Relaxed structures: AuMg

The outermost plane of Au on both faces of a (110) film of AuMg was replaced by Cu or Ag. The film has 8 atoms in its cell. They relaxed, at the in-plane lattice that an earlier step gave it.

A (110) film of AuMg, about 9 Å thick, relaxed in PBEsol (GPAW):
8
Lattice="3.2563 0 0 0 4.6051 0 0 0 19.9054" pbc="T T F"
Mg 1.628 0 6.454
Au 0 2.303 6.601
Au 0 0 8.796
Mg 1.628 2.303 8.819
Mg 1.628 0 11.086
Au 0 2.303 11.109
Au 0 0 13.305
Mg 1.628 2.303 13.451

A (110) film of AuMg, about 9 Å thick, with Cu for the outermost Au, relaxed in PBEsol (GPAW):
8
Lattice="3.2563 0 0 0 4.6051 0 0 0 19.9543" pbc="T T F"
Mg 1.628 0 6.433
Cu 0 2.303 6.856
Au 0 0 8.624
Mg 1.628 2.303 8.963
Mg 1.628 0 10.991
Au 0 2.303 11.331
Cu 0 0 13.098
Mg 1.628 2.303 13.522

A (110) film of AuMg, about 9 Å thick, with Ag for the outermost Au, relaxed in PBEsol (GPAW):
8
Lattice="3.2563 0 0 0 4.6051 0 0 0 19.9543" pbc="T T F"
Mg 1.628 0 6.427
Ag 0 2.303 6.631
Au 0 0 8.709
Mg 1.628 2.303 8.923
Mg 1.628 0 11.031
Au 0 2.303 11.245
Ag 0 0 13.324
Mg 1.628 2.303 13.527
